Cd3SnS3Se (P4/mmm)

Cd3SnS3Se was built from Cd3ZnS3Se (P4/mmm; itself made from CdS by substitution) by replacing Zn by Sn.

VASP relaxed the cell in r2SCAN, with PBE PAW potentials (S, Se, Cd, Sn_d), a 450 eV cutoff, Gaussian smearing of 0.1 eV. A copy was also relaxed with PBEsol (VASP) and the machine-learned potential PET-MAD-S 1.6.

Computing times, on virtual CPUs of a shared Intel Xeon server
Method | k-points | One run
r2SCAN (VASP) | 7×7×7 | not given
PBEsol (VASP) | 7×7×7 | not given
MS2 (GPAW) | 7×7×7 | 2.4 min on 6 CPUs
HSE06 (VASP) | 6×6×6 | not given
PET-MAD-S 1.6 | n/a | under 1 s on 1 CPU
One run is the wall time to compute the 8-atom cell from scratch, at fixed geometry with those k-points, plus any analysis of its bands, orbitals and charges, which differs between methods. HSE06 (VASP) takes its exact exchange from every second k-point along each axis.

The formation energy's elemental references include the S8 molecule. Optical values are for the mean permittivity over polarisations, from direct transitions, broadened by 0.1 eV or more, and lack excitons, local fields and phonons. They have a k-mesh of their own (12×12×12), which can leave them a few per cent off. Free electrons have Gaussian fillings of 0.2 eV here, and an assumed damping of 0.1 eV. In tests on known metals, the reflectance of orange or red light was typically 5 points off, but up to 30 in coloured ones such as copper and gold. In tests on known crystals, the index and extinction at 193 nm were typically 0.1 off, and at times 0.6. The density of states is a broadened average over interpolated bands, and can be 20% or more from the value at the Fermi level itself.

Formation energy (eV/atom): r2SCAN gives −0.598, PBEsol gives −0.488, PET-MAD-S 1.6 gives −0.630
Volume per atom (Å³): r2SCAN gives 21.90, PBEsol gives 21.25, PET-MAD-S 1.6 gives 21.78
Reflectance at 589 nm (%): r2SCAN gives 40.1, PBEsol gives 43.4
Refractive index at 589 nm: r2SCAN gives 3.53, PBEsol gives 3.50
Extinction coefficient at 193 nm: r2SCAN gives 1.73, PBEsol gives 1.83
Bulk modulus (GPa): PBEsol gives 75, PET-MAD-S 1.6 gives 66
Density of states at E_F (states/eV per atom): r2SCAN gives 0.14, PBEsol gives 0.16
Shear modulus (GPa): PBEsol gives 34, PET-MAD-S 1.6 gives 31

It has no band gap in r2SCAN, and the states at the Fermi level are mainly Cd s, S p and Sn s. It has none in HSE06 either.

At 0 K, PET-MAD-S 1.6 finds it unstable, with imaginary vibration at the zone centre (down to 33i cm⁻¹).

The crystal is tetragonal, P4/mmm (No. 123), with a = 5.579 Å, c = 5.630 Å. Its sites are S 2e (0, 1/2, 1/2), 1a (0, 0, 0); Sn 1d (1/2, 1/2, 1/2); Se 1c (1/2, 1/2, 0); Cd 2f (0, 1/2, 0), 1b (0, 0, 1/2).